Crystal record: BaSrSnO4 (Cmc21)

This crystal was built from Sr2SnO4 (Cmce) by replacing 50% of the Sr by Ba in an ordered pattern.

VASP relaxed the cell in PBEsol, with PBE PAW potentials (O, Sr_sv, Sn_d, Ba_sv_GW), a 520 eV cutoff, Gaussian smearing of 0.02 eV. That geometry also served for the hybrid HSE06 (VASP). A copy was also relaxed with the machine-learned potential SevenNet-l3i5 and r2SCAN (VASP).

Computing times, on virtual CPUs of a shared Intel Xeon server
Method | k-points | One run
PBEsol (VASP) | 5×5×5 | 6.4 min on 1 CPU
r2SCAN (VASP) | 5×5×5 | 3.6 min on 4 CPUs
MGGAC (VASP) | 5×5×5 | 12 min on 1 CPU
PBE0 (VASP) | 3×3×3 | 6.9 min on 16 CPUs
HSE06 (VASP) | 3×3×3 | 6.2 min on 16 CPUs
SevenNet-l3i5 | n/a | under 1 s on 1 CPU
One run is the wall time to compute the 14-atom cell from scratch, at fixed geometry with those k-points, plus any analysis of its bands, orbitals and charges, which differs between methods.

Property | PBEsol | HSE06 | SevenNet-l3i5 | r2SCAN
Band gap (eV) | 2.77 | 4.40 | n/a | 3.46
Formation energy (eV/atom) | −2.487 | n/a | −2.348 | −2.648
Volume per atom (Å³) | 15.56 | n/a | 16.30 | 15.72
Harmonic-mean electron mass (m_e) | 0.394 | n/a | n/a | 0.387
Harmonic-mean hole mass (m_e) | 2.02 | n/a | n/a | n/a

In PBEsol the gap is indirect; the valence edge is mainly O p; the conduction edge is mainly Sn s, O p and O s.

At 0 K, SevenNet-l3i5 finds it unstable, with imaginary vibration at the zone centre (down to 61i cm⁻¹). Its PBEsol energy of mixing from Sr2SnO4 and Ba2SnO4 in the Cmce structure is +14 meV/atom.

data_BaSrSnO4
_symmetry_space_group_name_H-M 'Cmc21'
_symmetry_Int_Tables_number 36
_cell_length_a 5.803
_cell_length_b 12.83
_cell_length_c 5.849
_cell_angle_alpha 90
_cell_angle_beta 90
_cell_angle_gamma 90
loop_
_atom_site_label
_atom_site_fract_x
_atom_site_fract_y
_atom_site_fract_z
O1 0.2542 0.2617 0.2457
O2 0 0.0864 0.0424
O3 0 0.5926 0.4747
Sr1 0 0.1058 0.4867
Ba1 0 0.6015 0.0051
Sn1 0 0.2479 0.9998

Sr has 8 O at 2.49 to 2.91 Å; Sn has 6 O at 2.05 to 2.09 Å.